Relaxed structures: Ba2CaWO6

Biaxial strain was applied to Ba2CaWO6 in the (001) plane. Positive strain is tensile. The atoms and the rest of the lattice relaxed, so that the only stress is the imposed one.

Ba2CaWO6 (Fm-3m), -1.6% biaxial strain in the (001) plane, relaxed in PBEsol (VASP):
{"group": "I4/mmm", "cell": {"a": 5.836, "c": 8.459}, "sites": [["Ba", "4d", 0, 0.5, 0.25], ["Ca", "2b", 0, 0, 0.5], ["O", "4e", 0, 0, 0.2291], ["O", "8h", 0.2317, 0.2317, 0], ["W", "2a", 0, 0, 0]]}

Ba2CaWO6 (Fm-3m), -0.8% biaxial strain in the (001) plane, relaxed in PBEsol (VASP):
{"group": "I4/mmm", "cell": {"a": 5.883, "c": 8.422}, "sites": [["Ba", "4d", 0, 0.5, 0.25], ["Ca", "2b", 0, 0, 0.5], ["O", "4e", 0, 0, 0.2296], ["O", "8h", 0.2309, 0.2309, 0], ["W", "2a", 0, 0, 0]]}

Ba2CaWO6 (Fm-3m), +0.8% biaxial strain in the (001) plane, relaxed in PBEsol (VASP):
{"group": "I4/mmm", "cell": {"a": 5.978, "c": 8.354}, "sites": [["Ba", "4d", 0, 0.5, 0.25], ["Ca", "2b", 0, 0, 0.5], ["O", "4e", 0, 0, 0.2303], ["O", "8h", 0.229, 0.229, 0], ["W", "2a", 0, 0, 0]]}

Ba2CaWO6 (Fm-3m), +1.6% biaxial strain in the (001) plane, relaxed in PBEsol (VASP):
{"group": "I4/mmm", "cell": {"a": 6.025, "c": 8.323}, "sites": [["Ba", "4d", 0, 0.5, 0.25], ["Ca", "2b", 0, 0, 0.5], ["O", "4e", 0, 0, 0.2307], ["O", "8h", 0.228, 0.228, 0], ["W", "2a", 0, 0, 0]]}

Ba2CaWO6 (Fm-3m), +1.6% biaxial strain in the (001) plane, other dimensions held, relaxed in PBEsol (VASP):
{"group": "I4/mmm", "cell": {"a": 6.025, "c": 8.387}, "sites": [["Ba", "4d", 0, 0.5, 0.25], ["Ca", "2b", 0, 0, 0.5], ["O", "4e", 0, 0, 0.2298], ["O", "8h", 0.228, 0.228, 0], ["W", "2a", 0, 0, 0]]}
